Crystal record: In2Ga2SbP3 (Fmm2)

In2Ga2SbP3 was modelled from InGaAs2 (P-4m2; itself made from GaAs by substitution) by replacing As by Sb, then replacing 75% of the Sb by P in an ordered pattern.

Method
Structure relaxed by PBEsol in the program VASP. Also run on that structure: SCAN (VASP). Relaxed separately: the machine-learned potential PET-MAD-S 1.6.

Computing times, on virtual CPUs of a shared server
Method | k-points | One run
PBEsol (VASP) | 4×4×4 | 98 s on 1 CPU
SCAN (VASP) | 4×4×4 | 8 min on 1 CPU
PET-MAD-S 1.6 | n/a | under 1 s on 1 CPU
One run is the wall time to compute the 8-atom cell from scratch, at fixed geometry with those k-points, plus any analysis of its bands, orbitals and charges, which differs between methods.

The formation energy's elemental references include orthorhombic P.

Structure
data_In2Ga2SbP3
_symmetry_space_group_name_H-M 'Fmm2'
_symmetry_Int_Tables_number 42
_cell_length_a 8.176
_cell_length_b 8.247
_cell_length_c 11.667
_cell_angle_alpha 90
_cell_angle_beta 90
_cell_angle_gamma 90
loop_
_atom_site_label
_atom_site_fract_x
_atom_site_fract_y
_atom_site_fract_z
Ga1 0 0.2325 0.2443
P1 0.25 0.25 0.1346
P2 0 0 0.3635
Sb1 0 0 0.865
In1 0.2671 0 0.0069

Properties
Property | Method and value
Band gap (eV) | PBEsol gives 0.31, SCAN gives 0.60
Formation energy (eV/atom) | PBEsol gives −0.197, PET-MAD-S 1.6 gives −0.330
Volume per atom (Å³) | PBEsol gives 24.59, PET-MAD-S 1.6 gives 24.86
Bulk modulus (GPa) | PET-MAD-S 1.6 gives 63
Harmonic-mean electron mass (m_e) | PBEsol gives 0.045
Harmonic-mean hole mass (m_e) | PBEsol gives 0.08

In PBEsol the gap is direct in this ordered cell; the valence edge is mainly P p and Sb p; the conduction edge is mainly P s and Ga s.

Stability
At 0 K, PET-MAD-S 1.6 finds no imaginary vibration in a supercell of 64 atoms. Its PBEsol energy of mixing from InGaSb2 and InGaP2 in the P-4m2 structure is +33 meV/atom.